Relaxed structures: GaAlP2

Biaxial strain was applied to GaAlP2 in the (010) plane. Positive strain is tensile. Indices refer to the conventional cell of the ordered crystal (Cm). On the hexagonal axes of the simpler crystal in which Al and Ga aren't told apart, (010) is of the type {11-20}. The atoms and the rest of the lattice relaxed, so that the only stress is the imposed one.

GaAlP2 (Cm), +1% biaxial strain in the (010) plane, relaxed in PBE (VASP):
12
Lattice="0 -0.0001 3.8659 -6.4526 0.0001 0.0001 0.0002 -10.182 -1.9331" pbc="T T T"
P -0.804 -9.058 -0.001
Ga -3.216 -9.049 -0.003
P -4.044 -4.511 0.001
Al 0 -4.527 0
Al -3.223 -2.26 0
P -0.816 -2.277 0.001
Al -6.45 -7.921 1.932
P -4.042 -7.909 1.931
Ga -3.221 -5.656 1.934
P -0.808 -5.667 1.933
Ga -6.445 -1.133 1.935
P -4.032 -1.124 1.933

GaAlP2 (Cm), +2% biaxial strain in the (010) plane, relaxed in PBE (VASP):
12
Lattice="0 -0.0001 3.847 -6.5165 0.0001 0.0001 0.0002 -10.2829 -1.9237" pbc="T T T"
P -0.815 -9.157 -0.001
Ga -3.246 -9.138 -0.002
Al -6.513 -4.573 0
P -4.086 -4.545 0.001
Al -3.252 -2.282 0
P -0.827 -2.31 0.001
Al -6.512 -8 1.923
P -4.085 -7.978 1.922
Ga -3.25 -5.711 1.924
P -0.817 -5.734 1.924
Ga -6.507 -1.145 1.925
P -4.075 -1.126 1.924

GaAlP2 (Cm), +3% biaxial strain in the (010) plane, relaxed in PBE (VASP):
12
Lattice="0 -0.0001 3.8303 -6.5804 0.0001 0.0001 0.0002 -10.3837 -1.9154" pbc="T T T"
P -0.826 -9.255 -0.001
Ga -3.277 -9.227 -0.002
Al -6.574 -4.618 0
P -4.128 -4.581 0
Al -3.281 -2.304 0
P -0.837 -2.342 0.001
Al -6.574 -8.078 1.915
P -4.127 -8.048 1.913
Ga -3.28 -5.767 1.916
P -0.827 -5.798 1.915
Ga -6.57 -1.156 1.917
P -4.117 -1.13 1.915

GaAlP2 (Cm), +3% biaxial strain in the (010) plane, other dimensions held, relaxed in PBE (VASP):
12
Lattice="0 -0.0001 3.8862 -6.5804 0.0001 0.0001 0.0002 -10.3837 -1.9433" pbc="T T T"
Ga -3.28 -9.228 -0.002
P -0.821 -9.244 -0.001
Al -6.577 -4.618 0
P -4.126 -4.59 0
Al -3.284 -2.304 0
P -0.834 -2.333 0.001
Al -6.577 -8.077 1.943
P -4.125 -8.057 1.942
Ga -3.283 -5.767 1.944
P -0.823 -5.788 1.943
Ga -6.573 -1.156 1.945
P -4.113 -1.141 1.943
